Monoclinic Cu2MnGeO4 from first principles

The starting structure is that of Ag2ZnGeO4 (Pc), with Zn replaced by Mn, and Ag replaced by Cu.

Method
VASP relaxed the atoms and the lattice in PBE+U, with PBE PAW potentials (O, Mn_pv, Cu, Ge_d), a 520 eV cutoff, Gaussian smearing of 0.05 eV, U = 3.9 eV on Mn d and 5×4×3 k-points along the computed cell's own vectors. r2SCAN was run once at that geometry, with no U, from the same starting spins. The spins are collinear and spin–orbit coupling is left out, so no moment has an orbital part. An atom's moment is the part within a sphere round it, so the atoms' moments needn't add up to the cell's. In a test, such moments on V to Ni lay typically 0.2 to 0.4 μB from measured ordered moments. In a test, a search of spin orders like the one below ended with antiparallel spins for three in four known antiferromagnets, and with parallel ones for seven in eight ferromagnets.

Computing times, on virtual CPUs of a shared Intel Xeon server
Method | k-points | Work | Runs | Total CPU time
PBE+U (VASP) | 5×4×3 | 1 cell of 16 atoms, relaxed | 7 | 2.3 h
r2SCAN (VASP) | 5×4×3 | 1 cell of 16 atoms, fixed geometry | 1 | 54 min
A total includes any relaxation, mostly from another method's geometry, and further runs for band edges, spin states, other properties or references, whose cells and meshes can differ.

The atoms moved far, or the cell changed much in shape, as it relaxed. So its bonds may not be those of the starting structure. The PBE+U formation energy is against the pure elements, each relaxed by the same method but with no U on Mn. It includes the fitted corrections of Wang et al. (2021) that the Materials Project uses: −0.687 eV for each O and −1.668 eV for each Mn. In a test on known compounds, such values lay typically 0.05 eV per atom from measured enthalpies, and over 0.18 in one case of ten. It doesn't show whether the crystal is stable against other compounds.

Results
Property | Method and value
Net spin moment of the 16-atom cell | PBE+U gives 0.00 μB, r2SCAN gives 0.00 μB
Formation energy | PBE+U gives −1.456 eV/atom
Volume | PBE+U gives 14.17 Å³ per atom

In PBE+U the state given has antiparallel spins that cancel, and a gap at the computed k-points. Its spins started with sizes of 5 μB on Mn. The crystal was first relaxed from a start with parallel spins, and one other pattern of signs was then tried at that geometry. That lay 1 meV per atom of Mn below the first state, so it was relaxed in its turn and is the one given. The first had parallel spins, with a net moment of 10.00 μB for this cell. So small a difference leaves the true order open. The relaxation kept the symmetry of the atoms and their starting spins. Any distortions of under 0.02 Å were then averaged out.

Structure
The crystal is monoclinic (Pc). Its 16-atom cell in fractional coordinates:
a, b, c = 5.259, 5.789, 9.055 Å; α, β, γ = 90°, 124.7°, 90°
O 0.5693 0.2921 0.7346
O 0.5693 0.7079 0.2346
O 0.2923 0.7951 0.4244
O 0.2923 0.2049 0.9244
O 0.0884 0.6101 0.6998
O 0.9098 0.1677 0.5229
O 0.0884 0.3899 0.1998
O 0.9098 0.8323 0.0229
Mn 0.9584 0.8121 0.4814
Mn 0.9584 0.1879 0.9814
Cu 0.5066 0.0582 0.5667
Cu 0.5066 0.9418 0.0667
Cu 0.9562 0.28 0.3406
Cu 0.9562 0.72 0.8406
Ge 0.2171 0.6804 0.2216
Ge 0.2171 0.3196 0.7216

Spin moments in μB, in the same order of atoms:
PBE+U: −0.02 0.02 0.02 −0.02 0.02 0.02 −0.02 −0.02 4.57 −4.57 0.01 −0.01 0.00 0.00 0.00 0.00
r2SCAN: −0.04 0.04 0.04 −0.04 0.03 0.03 −0.03 −0.03 4.46 −4.46 0.01 −0.01 0.00 0.00 0.00 0.00